Relaxed structures: K2O

A uniaxial stress strained K2O along [111]. Positive strain is tensile. The atoms and the rest of the lattice relaxed, so that the only stress is the imposed one.

K2O (Fm-3m), -1.6% uniaxial strain along [111], relaxed in PBEsol (VASP):
{"group": "R-3m", "cell": {"a": 4.515, "c": 10.818}, "sites": [["K", "6c", 0, 0, 0.2505], ["O", "3a", 0, 0, 0]]}

K2O (Fm-3m), -1.6% uniaxial strain along [111], relaxed in LDA (CP2K):
{"group": "R-3m", "cell": {"a": 4.403, "c": 10.549}, "sites": [["K", "6c", 0, 0, 0.2508], ["O", "3a", 0, 0, 0]]}

K2O (Fm-3m), -0.8% uniaxial strain along [111], relaxed in PBEsol (VASP):
{"group": "R-3m", "cell": {"a": 4.502, "c": 10.906}, "sites": [["K", "6c", 0, 0, 0.2502], ["O", "3a", 0, 0, 0]]}

K2O (Fm-3m), -0.8% uniaxial strain along [111], relaxed in LDA (CP2K):
{"group": "R-3m", "cell": {"a": 4.39, "c": 10.635}, "sites": [["K", "6c", 0, 0, 0.2504], ["O", "3a", 0, 0, 0]]}

K2O (Fm-3m), +0.8% uniaxial strain along [111], relaxed in PBEsol (VASP):
{"group": "R-3m", "cell": {"a": 4.475, "c": 11.082}, "sites": [["K", "6c", 0, 0, 0.2498], ["O", "3a", 0, 0, 0]]}

K2O (Fm-3m), +0.8% uniaxial strain along [111], relaxed in LDA (CP2K):
{"group": "R-3m", "cell": {"a": 4.363, "c": 10.806}, "sites": [["K", "6c", 0, 0, 0.2497], ["O", "3a", 0, 0, 0]]}

K2O (Fm-3m), +1.6% uniaxial strain along [111], relaxed in PBEsol (VASP):
{"group": "R-3m", "cell": {"a": 4.462, "c": 11.17}, "sites": [["K", "6c", 0, 0, 0.2497], ["O", "3a", 0, 0, 0]]}

K2O (Fm-3m), +1.6% uniaxial strain along [111], relaxed in LDA (Quantum ESPRESSO):
{"group": "R-3m", "cell": {"a": 4.344, "c": 10.874}, "sites": [["K", "6c", 0, 0, 0.2494], ["O", "3a", 0, 0, 0]]}

K2O (Fm-3m), +1.6% uniaxial strain along [111], other dimensions held, relaxed in PBEsol (VASP):
{"group": "R-3m", "cell": {"a": 4.488, "c": 11.17}, "sites": [["K", "6c", 0, 0, 0.2498], ["O", "3a", 0, 0, 0]]}

K2O (Fm-3m), +1.6% uniaxial strain along [111], other dimensions held, relaxed in LDA (CP2K):
{"group": "R-3m", "cell": {"a": 4.377, "c": 10.892}, "sites": [["K", "6c", 0, 0, 0.2496], ["O", "3a", 0, 0, 0]]}
